Sn2TiMo2S10 (P-3m1)

Sn2TiMo2S10 was modelled from Sn2VMo2S10 (P-3m1; itself made from SnS2 by substitution) by replacing V by Nb, then replacing Nb by Ti.

The geometry is from rVV10 (420 eV cutoff) under symmetry constraints.

Computing times, on virtual CPUs of a shared Intel Xeon (Granite Rapids) server
Method | k-points | Work | Runs | Total CPU time
rVV10 | 10×10×1 | 3 cells of 15 atoms, relaxed | 24 | 24 min
r2SCAN | 10×10×1 | 3 cells of 15 atoms, fixed geometry | 11 | 9 min
This crystal was computed as one of a series. A total includes any relaxation, mostly from another method's geometry, and further runs for band edges, spin states, other properties or references, whose cells and meshes can differ.

A machine-learned potential finds that this structure, once disturbed, distorts and gains at least 46 meV per atom. The formation energy's elemental references include the S8 molecule. The density of states is a broadened average over interpolated bands, and can be 20% or more from the value at the Fermi level itself. The geometry comes from the rVV10 functional, which tends to make lattice constants too large, by up to about 3%.

The crystal is trigonal, P-3m1 (No. 164), with a = 3.513 Å, c = 29.058 Å. Its sites are S 2d (1/3, 2/3, 0.0480), 2d (2/3, 1/3, 0.1436), 2d (1/3, 2/3, 0.2432), 2d (2/3, 1/3, 0.3404), 2d (1/3, 2/3, 0.4481); Ti 1a (0, 0, 0); Mo 2c (0, 0, 0.1934); Sn 2c (0, 0, 0.3943).

Property | rVV10
Formation energy (eV/atom) | −0.698
Volume per atom (Å³) | 20.71
Density of states within 0.4 eV of E_F (states/eV per atom) | 0.37

It has no band gap in rVV10, and the states at the Fermi level are mainly Mo d and S p.